Relaxed structures: MnO

One point defect at a time was put into MnO: O vacancy; Mn vacancy; O interstitial. The perfect cell has 32 atoms. Its lattice was held, and the atoms relaxed.

A neutral O vacancy in MnO (Fm-3m), 32-atom cell, spin-polarized, not the ground state, relaxed in PBEsol (VASP):
{"group": "Im-3m", "cell": {"a": 8.679}, "sites": [["Mn", "8c", 0.25, 0.25, 0.25], ["Mn", "12d", 0, 0.25, 0.5], ["Mn", "12e", 0, 0, 0.2401], ["O", "6b", 0, 0, 0.5], ["O", "24h", 0, 0.2483, 0.2483]]}

A neutral Mn vacancy in MnO (Fm-3m), 32-atom cell, spin-polarized, not the ground state, relaxed in PBEsol (VASP):
{"group": "I4/mmm", "cell": {"a": 8.679, "c": 8.679}, "sites": [["Mn", "2b", 0, 0, 0.5], ["Mn", "4c", 0, 0.5, 0], ["Mn", "8h", 0.2466, 0.2466, 0], ["Mn", "16n", 0, 0.2466, 0.2466], ["O", "4d", 0, 0.5, 0.25], ["O", "4e", 0, 0, 0.2699], ["O", "8f", 0.25, 0.25, 0.25], ["O", "8i", 0, 0.2698, 0], ["O", "8j", 0, 0.2502, 0.5]]}

A neutral O interstitial in MnO (Fm-3m), 32-atom cell, spin-polarized, not the ground state, relaxed in PBEsol (VASP):
{"group": "I-43m", "cell": {"a": 8.679}, "sites": [["Mn", "8c", 0.1278, 0.1278, 0.8722], ["Mn", "24g", 0.1173, 0.3724, 0.6276], ["O", "2a", 0, 0, 0], ["O", "8c", 0.16, 0.16, 0.16], ["O", "24g", 0.1197, 0.1197, 0.6233]]}
